Relaxed structures: Co3SnC

In Co3SnC, every Sn atom was replaced by Al or Zn. Each began in the structure of Co3SnC, and the atoms and the lattice relaxed within its symmetry.

Co3SnC (Pm-3m), spin-polarized, relaxed in PBEsol (GPAW):
{"group": "Pm-3m", "cell": {"a": 3.799}, "sites": [["C", "1b", 0.5, 0.5, 0.5], ["Co", "3c", 0, 0.5, 0.5], ["Sn", "1a", 0, 0, 0]]}

Co3ZnC (Pm-3m), spin-polarized, relaxed in PBEsol (GPAW):
{"group": "Pm-3m", "cell": {"a": 3.696}, "sites": [["C", "1b", 0.5, 0.5, 0.5], ["Co", "3c", 0, 0.5, 0.5], ["Zn", "1a", 0, 0, 0]]}

Co3ZnC (Pm-3m), spin-polarized, relaxed in r2SCAN (VASP) (doubtful):
{"group": "Pm-3m", "cell": {"a": 3.768}, "sites": [["C", "1b", 0.5, 0.5, 0.5], ["Co", "3c", 0, 0.5, 0.5], ["Zn", "1a", 0, 0, 0]]}

Co3AlC (Pm-3m), held on the lattice of Co3SnC, spin-polarized, relaxed in PBE (ABINIT):
{"group": "Pm-3m", "cell": {"a": 3.841}, "sites": [["Al", "1a", 0, 0, 0], ["C", "1b", 0.5, 0.5, 0.5], ["Co", "3c", 0, 0.5, 0.5]]}

Co3AlC (Pm-3m), held on the lattice of Co3SnC, spin-polarized, relaxed in PBEsol (GPAW) (doubtful):
{"group": "Pm-3m", "cell": {"a": 3.799}, "sites": [["Al", "1a", 0, 0, 0], ["C", "1b", 0.5, 0.5, 0.5], ["Co", "3c", 0, 0.5, 0.5]]}

Co3AlC (Pm-3m), held on the lattice of Co3SnC, spin-polarized, relaxed in r2SCAN (VASP) (doubtful):
{"group": "Pm-3m", "cell": {"a": 3.827}, "sites": [["Al", "1a", 0, 0, 0], ["C", "1b", 0.5, 0.5, 0.5], ["Co", "3c", 0, 0.5, 0.5]]}
